Computed properties of Cd4ZnSe4Te (R3m)

The starting structure is that of CdSe (F-43m), with 1/5 of the Se replaced by Te and 1/5 of the Cd replaced by Zn in one ordered arrangement.

How was it computed?
VASP relaxed the cell in PBE, with PBE PAW potentials (Zn, Se, Cd, Te), a 450 eV cutoff, Gaussian smearing of 0.02 eV. That geometry also served for the hybrid HSEsol (VASP). A copy was also relaxed with the machine-learned potential MACE-MPA-0+D3(BJ).

Computing times, on virtual CPUs of a shared server
Method | k-points | One run
PBE (VASP) | 6×6×6 | 3.4 min on 1 CPU
HSEsol (VASP) | 3×3×3 | 10 min on 8 CPUs
MACE-MPA-0+D3(BJ) | n/a | under 1 s on 1 CPU
One run is the wall time to compute the 10-atom cell from scratch, at fixed geometry with those k-points, plus any analysis of its bands, orbitals and charges, which differs between methods.

Spin-orbit coupling is left out of the properties listed below, though the crystal holds Te.

What does the calculation predict?
Property | PBE | HSEsol | MACE-MPA-0+D3(BJ)
Band gap (eV) | 0.00 | 0.63 | n/a
Formation energy (eV/atom) | −0.573 | n/a | −0.522
Volume per atom (Å³) | 29.77 | n/a | 28.80
Bulk modulus (GPa) | 44 | n/a | 45
Shear modulus (GPa) | 15 | n/a | 12

It has no band gap in PBE.

What is known of its stability?
At 0 K, PBE finds no imaginary vibration at the zone centre.

Where are the atoms?
The crystal is trigonal (R3m). Its primitive cell in POSCAR format:
Cd4ZnSe4Te
1.0
0 3.789 -2.1876
0 0 -4.3751
-17.9555 -1.263 2.1876
Zn Se Cd Te
1 4 4 1
Direct
0.0017 0.0017 0.005
0.6557 0.6557 0.9671
0.8474 0.8474 0.5424
0.4475 0.4475 0.3424
0.0477 0.0477 0.1431
0.6061 0.6061 0.8184
0.1978 0.1978 0.5934
0.7977 0.7977 0.3931
0.3978 0.3978 0.1933
0.2506 0.2506 0.7519